Relaxed structures: Sc2Si2O7

Hydrostatic pressure was applied to Sc2Si2O7. The atoms and the lattice relaxed at each pressure.

Sc2Si2O7 (Fd-3m), relaxed in HSE06 (our DFT code):
{"group": "Fd-3m", "origin": 2, "cell": {"a": 9.269}, "sites": [["O", "8b", 0.125, 0.125, 0.625], ["O", "48f", 0.0742, 0.375, 0.375], ["Sc", "16d", 0, 0, 0.5], ["Si", "16c", 0, 0, 0]]}

Sc2Si2O7 (Fd-3m), relaxed in AM05 (VASP):
{"group": "Fd-3m", "origin": 2, "cell": {"a": 9.291}, "sites": [["O", "8b", 0.125, 0.125, 0.625], ["O", "48f", 0.0746, 0.375, 0.375], ["Sc", "16d", 0, 0, 0.5], ["Si", "16c", 0, 0, 0]]}

Sc2Si2O7 (Fd-3m), relaxed in MS0 (VASP):
{"group": "Fd-3m", "origin": 2, "cell": {"a": 9.317}, "sites": [["O", "8a", 0.125, 0.125, 0.125], ["O", "48f", 0.074, 0.375, 0.875], ["Sc", "16c", 0, 0, 0], ["Si", "16d", 0, 0, 0.5]]}

Sc2Si2O7 (Fd-3m), relaxed in vdW-DF (SIESTA):
{"group": "Fd-3m", "origin": 2, "cell": {"a": 9.457}, "sites": [["O", "8b", 0.125, 0.125, 0.625], ["O", "48f", 0.0747, 0.375, 0.375], ["Sc", "16d", 0, 0, 0.5], ["Si", "16c", 0, 0, 0]]}

Sc2Si2O7 (Fd-3m), at 2 GPa, relaxed in HSE06 (our DFT code):
{"group": "Fd-3m", "origin": 2, "cell": {"a": 9.247}, "sites": [["O", "8b", 0.125, 0.125, 0.625], ["O", "48f", 0.0742, 0.375, 0.375], ["Sc", "16d", 0, 0, 0.5], ["Si", "16c", 0, 0, 0]]}

Sc2Si2O7 (Fd-3m), at 2 GPa, relaxed in PBEsol (our DFT code):
{"group": "Fd-3m", "origin": 2, "cell": {"a": 9.256}, "sites": [["O", "8b", 0.125, 0.125, 0.625], ["O", "48f", 0.0749, 0.375, 0.375], ["Sc", "16d", 0, 0, 0.5], ["Si", "16c", 0, 0, 0]]}

Sc2Si2O7 (Fd-3m), at 2 GPa, relaxed in r2SCAN (our DFT code):
{"group": "Fd-3m", "origin": 2, "cell": {"a": 9.264}, "sites": [["O", "8b", 0.125, 0.125, 0.625], ["O", "48f", 0.074, 0.375, 0.375], ["Sc", "16d", 0, 0, 0.5], ["Si", "16c", 0, 0, 0]]}

Sc2Si2O7 (Fd-3m), at 2 GPa, relaxed in MS0 (VASP):
{"group": "Fd-3m", "origin": 2, "cell": {"a": 9.293}, "sites": [["O", "8b", 0.125, 0.125, 0.625], ["O", "48f", 0.0741, 0.375, 0.375], ["Sc", "16d", 0, 0, 0.5], ["Si", "16c", 0, 0, 0]]}

Sc2Si2O7 (Fd-3m), at 4 GPa, relaxed in HSE06 (our DFT code):
{"group": "Fd-3m", "origin": 2, "cell": {"a": 9.225}, "sites": [["O", "8b", 0.125, 0.125, 0.625], ["O", "48f", 0.0743, 0.375, 0.375], ["Sc", "16d", 0, 0, 0.5], ["Si", "16c", 0, 0, 0]]}

Sc2Si2O7 (Fd-3m), at 4 GPa, relaxed in PBEsol (our DFT code):
{"group": "Fd-3m", "origin": 2, "cell": {"a": 9.233}, "sites": [["O", "8b", 0.125, 0.125, 0.625], ["O", "48f", 0.0749, 0.375, 0.375], ["Sc", "16d", 0, 0, 0.5], ["Si", "16c", 0, 0, 0]]}

Sc2Si2O7 (Fd-3m), at 4 GPa, relaxed in r2SCAN (our DFT code):
{"group": "Fd-3m", "origin": 2, "cell": {"a": 9.241}, "sites": [["O", "8b", 0.125, 0.125, 0.625], ["O", "48f", 0.0741, 0.375, 0.375], ["Sc", "16d", 0, 0, 0.5], ["Si", "16c", 0, 0, 0]]}

Sc2Si2O7 (Fd-3m), at 4 GPa, relaxed in MS0 (VASP):
{"group": "Fd-3m", "origin": 2, "cell": {"a": 9.271}, "sites": [["O", "8b", 0.125, 0.125, 0.625], ["O", "48f", 0.0741, 0.375, 0.375], ["Sc", "16d", 0, 0, 0.5], ["Si", "16c", 0, 0, 0]]}

Sc2Si2O7 (Fd-3m), at 8 GPa, relaxed in HSE06 (our DFT code):
{"group": "Fd-3m", "origin": 2, "cell": {"a": 9.183}, "sites": [["O", "8a", 0.125, 0.125, 0.125], ["O", "48f", 0.0744, 0.375, 0.875], ["Sc", "16c", 0, 0, 0], ["Si", "16d", 0, 0, 0.5]]}

Sc2Si2O7 (Fd-3m), at 8 GPa, relaxed in PBEsol (our DFT code):
{"group": "Fd-3m", "origin": 2, "cell": {"a": 9.189}, "sites": [["O", "8b", 0.125, 0.125, 0.625], ["O", "48f", 0.0751, 0.375, 0.375], ["Sc", "16d", 0, 0, 0.5], ["Si", "16c", 0, 0, 0]]}

Sc2Si2O7 (Fd-3m), at 8 GPa, relaxed in r2SCAN (our DFT code):
{"group": "Fd-3m", "origin": 2, "cell": {"a": 9.199}, "sites": [["O", "8a", 0.125, 0.125, 0.125], ["O", "48f", 0.0742, 0.375, 0.875], ["Sc", "16c", 0, 0, 0], ["Si", "16d", 0, 0, 0.5]]}

Sc2Si2O7 (Fd-3m), at 8 GPa, relaxed in AM05 (VASP):
{"group": "Fd-3m", "origin": 2, "cell": {"a": 9.2}, "sites": [["O", "8a", 0.125, 0.125, 0.125], ["O", "48f", 0.0748, 0.375, 0.875], ["Sc", "16c", 0, 0, 0], ["Si", "16d", 0, 0, 0.5]]}

Sc2Si2O7 (Fd-3m), at 8 GPa, relaxed in MS0 (VASP):
{"group": "Fd-3m", "origin": 2, "cell": {"a": 9.228}, "sites": [["O", "8b", 0.125, 0.125, 0.625], ["O", "48f", 0.0742, 0.375, 0.375], ["Sc", "16d", 0, 0, 0.5], ["Si", "16c", 0, 0, 0]]}

Sc2Si2O7 (Fd-3m), at 8 GPa, relaxed in vdW-DF (SIESTA):
{"group": "Fd-3m", "origin": 2, "cell": {"a": 9.349}, "sites": [["O", "8b", 0.125, 0.125, 0.625], ["O", "48f", 0.0749, 0.375, 0.375], ["Sc", "16d", 0, 0, 0.5], ["Si", "16c", 0, 0, 0]]}
